Trigonal MgCr3O7 from first principles

The starting structure is that of ZnMn3O7 (R-3), with Mn replaced by Cr, and Zn replaced by Mg.

Method
VASP relaxed the atoms and the lattice in PBE+U, with PBE PAW potentials (O, Mg, Cr_pv), a 520 eV cutoff, Gaussian smearing of 0.05 eV, U = 3.7 eV on Cr d and 4×4×4 k-points along the computed cell's own vectors. r2SCAN was run once at that geometry, with no U, from the same starting spins. Its potential for Cr has the 3p shell in the core. The spins are collinear and spin–orbit coupling is left out, so no moment has an orbital part. An atom's moment is the part within a sphere round it, so the atoms' moments needn't add up to the cell's. In a test, such moments on V to Ni lay typically 0.2 to 0.4 μB from measured ordered moments. In a test, a search of spin orders like the one below ended with antiparallel spins for three in four known antiferromagnets, and with parallel ones for seven in eight ferromagnets.

Computing times, on virtual CPUs of a shared server
Method | k-points | Work | Runs | Total CPU time
PBE+U (VASP) | 4×4×4 | 1 cell of 22 atoms, relaxed | 5 | 2.7 h
r2SCAN (VASP) | 4×4×4 | 1 cell of 22 atoms, fixed geometry | 1 | 36 min
A total includes any relaxation, mostly from another method's geometry, and further runs for band edges, spin states, other properties or references, whose cells and meshes can differ.

The PBE+U formation energy is against the pure elements, each relaxed by the same method but with no U on Cr. It includes the fitted corrections of Wang et al. (2021) that the Materials Project uses: −0.687 eV for each O and −1.999 eV for each Cr. In a test on known compounds, such values lay typically 0.05 eV per atom from measured enthalpies, and over 0.18 in one case of ten. It doesn't show whether the crystal is stable against other compounds.

Structure
The crystal is trigonal, R-3 (No. 148, hexagonal axes), with a = 7.738 Å, c = 14.690 Å. These and the sites are of the conventional cell, and the computed one has 22 atoms.

Element | Site | Position | Spin moment in PBE+U (μB) | Spin moment in r2SCAN (μB)
O | 18f | 0.0943, 0.6161, 0.0665 | −0.08 | −0.10
O | 18f | 0.2559, 0.0559, 0.0703 | −0.13 | −0.14
O | 6c | 0, 0, 0.2675 | −0.06 | −0.03
Mg | 6c | 0, 0, 0.1325 | 0.00 | 0.00
Cr | 18f | 0.1332, 0.4213, 0.0063 | 2.22 | 2.24

Results
Property | Method and value
Net spin moment of the 22-atom cell | PBE+U gives 12.00 μB, r2SCAN gives 12.00 μB
Formation energy | PBE+U gives −2.161 eV/atom
Volume | PBE+U gives 11.54 Å³ per atom

In PBE+U the state given has parallel spins, and a gap at the computed k-points. Its spins started with sizes of 4 μB on Cr. The crystal was first relaxed from a start with parallel spins, and two other patterns of signs were then tried at that geometry. The first state is the one given. The nearest other had antiparallel spins that cancel, and lay 23 meV per atom of Cr above it. An order that wasn't tried may lie lower. The relaxation kept the symmetry of the atoms and their starting spins. Any distortions of under 0.02 Å were then averaged out.